Monoclinic Zr3TiTe8 from first principles

The starting structure is that of ZrTe2 (P-3m1), with 1/4 of the Zr replaced by Ti in one ordered arrangement.

How was it computed?
VASP relaxed the cell in rev-vdW-DF2, with PBE PAW potentials (Ti_sv, Zr_sv, Te), a 450 eV cutoff, Gaussian smearing of 0.1 eV. That geometry also served for r2SCAN+rVV10 (VASP) and SCAN+rVV10 (VASP).

Computing times, on virtual CPUs of a shared Intel Xeon server
Method | k-points | One run
rev-vdW-DF2 (VASP) | 9×5×9 | 2.6 min on 16 CPUs
r2SCAN+rVV10 (VASP) | 9×5×9 | 11 min on 6 CPUs
SCAN+rVV10 (VASP) | 9×5×9 | 11 min on 6 CPUs
HSE06 (VASP) | 5×3×5 | 59 min on 16 CPUs
One run is the wall time to compute the 12-atom cell from scratch, at fixed geometry with those k-points, plus any analysis of its bands, orbitals and charges, which differs between methods.

SCAN+rVV10 is the meta-GGA SCAN with nonlocal correlation for dispersion forces. The density of states is a broadened average over interpolated bands, and can be 20% or more from the value at the Fermi level itself.

What does the calculation predict?
Property | Method and value
Formation energy (eV/atom) | rev-vdW-DF2 gives −0.845
Volume per atom (Å³) | rev-vdW-DF2 gives 28.95
Density of states within 0.4 eV of E_F (states/eV per atom) | rev-vdW-DF2 gives 0.41, r2SCAN+rVV10 gives 0.34, SCAN+rVV10 gives 0.34

It has no band gap in rev-vdW-DF2, and the states at the Fermi level are mainly Zr d, Ti d and Te p.

Where are the atoms?
data_Zr3TiTe8
_symmetry_space_group_name_H-M 'C2/m'
_symmetry_Int_Tables_number 12
_cell_length_a 27.298
_cell_length_b 3.889
_cell_length_c 6.751
_cell_angle_alpha 90
_cell_angle_beta 104.2
_cell_angle_gamma 90
loop_
_atom_site_label
_atom_site_fract_x
_atom_site_fract_y
_atom_site_fract_z
Ti1 0 0 0
Zr1 0.2503 0 0.2508
Zr2 0 0.5 0.5
Te1 0.5649 0 0.2211
Te2 0.1806 0 0.5133
Te3 0.0669 0 0.7434
Te4 0.6813 0 0.0155